Relaxed structures: HfZrSnS6

Hydrostatic pressure was applied to HfZrSnS6. The atoms and the lattice relaxed at each pressure.

HfZrSnS6 (P3m1), at 2 GPa, relaxed in PBE (VASP):
{"group": "P3m1", "cell": {"a": 4.445, "c": 11.177}, "sites": [["Hf", "1c", "2/3", "1/3", 0.6602], ["S", "1a", 0, 0, 0.2987], ["S", "1a", 0, 0, 0.696], ["S", "1b", "1/3", "2/3", 0.1103], ["S", "1b", "1/3", "2/3", 0.588], ["S", "1c", "2/3", "1/3", 0.4209], ["S", "1c", "2/3", "1/3", 0.887], ["Sn", "1a", 0, 0, 0.9994], ["Zr", "1b", "1/3", "2/3", 0.3394]]}

HfZrSnS6 (P3m1), at 4 GPa, relaxed in PBE (VASP):
{"group": "P3m1", "cell": {"a": 4.42, "c": 11.025}, "sites": [["Hf", "1c", "2/3", "1/3", 0.6605], ["S", "1a", 0, 0, 0.2948], ["S", "1a", 0, 0, 0.6988], ["S", "1b", "1/3", "2/3", 0.1082], ["S", "1b", "1/3", "2/3", 0.5889], ["S", "1c", "2/3", "1/3", 0.4199], ["S", "1c", "2/3", "1/3", 0.8895], ["Sn", "1a", 0, 0, 0.0001], ["Zr", "1b", "1/3", "2/3", 0.3393]]}

HfZrSnS6 (P3m1), at 6 GPa, relaxed in PBE (VASP):
{"group": "P3m1", "cell": {"a": 4.398, "c": 10.88}, "sites": [["Hf", "1c", "2/3", "1/3", 0.6608], ["S", "1a", 0, 0, 0.2907], ["S", "1a", 0, 0, 0.7017], ["S", "1b", "1/3", "2/3", 0.106], ["S", "1b", "1/3", "2/3", 0.5899], ["S", "1c", "2/3", "1/3", 0.419], ["S", "1c", "2/3", "1/3", 0.8917], ["Sn", "1a", 0, 0, 0.0008], ["Zr", "1b", "1/3", "2/3", 0.3393]]}

HfZrSnS6 (P3m1), at 8 GPa, relaxed in PBE (VASP):
{"group": "P3m1", "cell": {"a": 4.382, "c": 10.729}, "sites": [["Hf", "1c", "2/3", "1/3", 0.6611], ["S", "1a", 0, 0, 0.2872], ["S", "1a", 0, 0, 0.704], ["S", "1b", "1/3", "2/3", 0.1037], ["S", "1b", "1/3", "2/3", 0.5913], ["S", "1c", "2/3", "1/3", 0.4179], ["S", "1c", "2/3", "1/3", 0.8938], ["Sn", "1a", 0, 0, 0.0015], ["Zr", "1b", "1/3", "2/3", 0.3395]]}
